Relaxed structures: PdTe

One point defect at a time was put into PdTe: Pd vacancy; Te-on-Pd antisite; Pd interstitial. The perfect cell has 32 atoms. Its lattice was held, and the atoms relaxed.

A neutral Pd vacancy in PdTe (P63/mmc), 32-atom cell, relaxed in r2SCAN (VASP):
{"group": "P-3m1", "cell": {"a": 8.368, "c": 11.482}, "sites": [["Pd", "1b", 0, 0, 0.5], ["Pd", "2c", 0, 0, 0.2406], ["Pd", "3e", 0, 0.5, 0], ["Pd", "3f", 0, 0.5, 0.5], ["Pd", "6i", 0.0092, 0.5046, 0.2503], ["Te", "2d", "1/3", "2/3", 0.3848], ["Te", "2d", "1/3", "2/3", 0.8768], ["Te", "6i", 0.1659, 0.3318, 0.6299], ["Te", "6i", 0.1675, 0.3351, 0.1268]]}

A neutral Pd vacancy in PdTe (P63/mmc), 32-atom cell, relaxed in PBEsol (VASP):
{"group": "P-3m1", "cell": {"a": 8.319, "c": 11.221}, "sites": [["Pd", "1b", 0, 0, 0.5], ["Pd", "2c", 0, 0, 0.2404], ["Pd", "3e", 0, 0.5, 0], ["Pd", "3f", 0, 0.5, 0.5], ["Pd", "6i", 0.0083, 0.5041, 0.2501], ["Te", "2d", "1/3", "2/3", 0.3829], ["Te", "2d", "1/3", "2/3", 0.875], ["Te", "6i", 0.1659, 0.3318, 0.6292], ["Te", "6i", 0.1668, 0.3335, 0.1257]]}

A neutral Te-on-Pd antisite in PdTe (P63/mmc), 32-atom cell, relaxed in r2SCAN (VASP):
{"group": "P-3m1", "cell": {"a": 8.368, "c": 11.482}, "sites": [["Pd", "1b", 0, 0, 0.5], ["Pd", "2c", 0, 0, 0.2514], ["Pd", "3e", 0, 0.5, 0], ["Pd", "3f", 0, 0.5, 0.5], ["Pd", "6i", 0.0037, 0.5019, 0.7455], ["Te", "1a", 0, 0, 0], ["Te", "2d", "1/3", "2/3", 0.383], ["Te", "2d", "1/3", "2/3", 0.875], ["Te", "6i", 0.1672, 0.3344, 0.6236], ["Te", "6i", 0.1771, 0.3542, 0.1369]]}

A neutral Te-on-Pd antisite in PdTe (P63/mmc), 32-atom cell, relaxed in PBEsol (VASP):
{"group": "P-3m1", "cell": {"a": 8.319, "c": 11.221}, "sites": [["Pd", "1b", 0, 0, 0.5], ["Pd", "2c", 0, 0, 0.2505], ["Pd", "3e", 0, 0.5, 0], ["Pd", "3f", 0, 0.5, 0.5], ["Pd", "6i", 0.0048, 0.5024, 0.746], ["Te", "1a", 0, 0, 0], ["Te", "2d", "1/3", "2/3", 0.3829], ["Te", "2d", "1/3", "2/3", 0.8752], ["Te", "6i", 0.1671, 0.3342, 0.6236], ["Te", "6i", 0.1777, 0.3555, 0.1371]]}

A neutral Pd interstitial in PdTe (P63/mmc), 32-atom cell, relaxed in r2SCAN (VASP):
{"group": "P3m1", "cell": {"a": 8.368, "c": 11.482}, "sites": [["Pd", "1a", 0, 0, 0.1261], ["Pd", "1c", "2/3", "1/3", 0.2649], ["Pd", "1c", "2/3", "1/3", 0.5052], ["Pd", "1c", "2/3", "1/3", 0.7469], ["Pd", "1c", "2/3", "1/3", 0.9872], ["Pd", "3d", 0.1666, 0.3331, 0.5016], ["Pd", "3d", 0.1667, 0.3333, 0.7504], ["Pd", "3d", 0.172, 0.3439, 0.9997], ["Pd", "3d", 0.1721, 0.3442, 0.2523], ["Te", "1a", 0, 0, 0.3764], ["Te", "1a", 0, 0, 0.8756], ["Te", "1b", "1/3", "2/3", 0.1258], ["Te", "1b", "1/3", "2/3", 0.6259], ["Te", "3d", 0.0042, 0.5021, 0.8709], ["Te", "3d", 0.0042, 0.5021, 0.3812], ["Te", "3d", 0.3317, 0.1658, 0.6261], ["Te", "3d", 0.3601, 0.18, 0.1261]]}

A neutral Pd interstitial in PdTe (P63/mmc), 32-atom cell, relaxed in PBEsol (VASP):
{"group": "P3m1", "cell": {"a": 8.319, "c": 11.221}, "sites": [["Pd", "1a", 0, 0, 0.126], ["Pd", "1c", "2/3", "1/3", 0.2629], ["Pd", "1c", "2/3", "1/3", 0.5045], ["Pd", "1c", "2/3", "1/3", 0.7475], ["Pd", "1c", "2/3", "1/3", 0.9891], ["Pd", "3d", 0.1666, 0.3332, 0.7504], ["Pd", "3d", 0.1666, 0.3332, 0.5017], ["Pd", "3d", 0.1711, 0.3422, 0.2522], ["Pd", "3d", 0.1712, 0.3423, 0.9999], ["Te", "1a", 0, 0, 0.3795], ["Te", "1a", 0, 0, 0.8725], ["Te", "1b", "1/3", "2/3", 0.1261], ["Te", "1b", "1/3", "2/3", 0.626], ["Te", "3d", 0.0039, 0.5019, 0.3805], ["Te", "3d", 0.0039, 0.5019, 0.8716], ["Te", "3d", 0.3328, 0.1664, 0.626], ["Te", "3d", 0.3587, 0.1794, 0.126]]}
